Computed properties of Cd3ZnS3Se (P4/mmm)

The starting structure is that of CdS (Fm-3m), with 1/4 of the Cd replaced by Zn and 1/4 of the S replaced by Se in one ordered arrangement.

The geometry is from r2SCAN (VASP, 450 eV cutoff) under symmetry constraints. Values from PBEsol (VASP) and the machine-learned potential PET-MAD-S 1.6 follow a separate relaxation.

Computing times, on virtual CPUs of a shared Intel Xeon server
Method | k-points | One run
r2SCAN (VASP) | 7×7×7 | not given
PBEsol (VASP) | 7×7×7 | not given
MS2 (GPAW) | 7×7×7 | 3 min on 6 CPUs
HSE06 (VASP) | 6×6×6 | not given
HSEsol (VASP) | 4×4×4 | not given
PET-MAD-S 1.6 | n/a | under 1 s on 1 CPU
One run is the wall time to compute the 8-atom cell from scratch, at fixed geometry with those k-points, plus any analysis of its bands, orbitals and charges, which differs between methods. HSE06 (VASP) takes its exact exchange from every second k-point along each axis.

A machine-learned potential finds that this structure, once disturbed, distorts and gains at least 215 meV per atom. The formation energy's elemental references include the S8 molecule. Optical values are for the mean permittivity over polarisations, from direct transitions, broadened by 0.1 eV or more, and lack excitons, local fields and phonons. They have a k-mesh of their own (12×12×12), which can leave them a few per cent off. Free electrons have Gaussian fillings of 0.2 eV here, and an assumed damping of 0.1 eV. In tests on transparent crystals, the index at 589 nm was typically 11% too high in PBEsol and 6% too high in r2SCAN. In tests on known metals, the reflectance of orange or red light was typically 5 points off, but up to 30 in coloured ones such as copper and gold. In tests on known crystals, the index and extinction at 193 nm were typically 0.1 off, and at times 0.6.

data_Cd3ZnS3Se
_symmetry_space_group_name_H-M 'P4/mmm'
_symmetry_Int_Tables_number 123
_cell_length_a 5.46
_cell_length_b 5.46
_cell_length_c 5.401
_cell_angle_alpha 90
_cell_angle_beta 90
_cell_angle_gamma 90
loop_
_atom_site_label
_atom_site_fract_x
_atom_site_fract_y
_atom_site_fract_z
S1 0 0.5 0.5
S2 0 0 0
Zn1 0.5 0.5 0.5
Se1 0.5 0.5 0
Cd1 0 0.5 0
Cd2 0 0 0.5

Formation energy (eV/atom): r2SCAN gives −0.633, PBEsol gives −0.472, PET-MAD-S 1.6 gives −0.669
Volume per atom (Å³): r2SCAN gives 20.13, PBEsol gives 19.56, PET-MAD-S 1.6 gives 20.02
Reflectance at 589 nm (%): r2SCAN gives 27.9, PBEsol gives 32.4
Refractive index at 589 nm: r2SCAN gives 3.24, PBEsol gives 3.63
Extinction coefficient at 193 nm: r2SCAN gives 1.99, PBEsol gives 1.99

It has no band gap in r2SCAN, and the states at the Fermi level are mainly S p and Se p. It has none in HSE06 either.

At 0 K, PET-MAD-S 1.6 finds it unstable, with imaginary vibration at the zone centre (down to 120i cm⁻¹).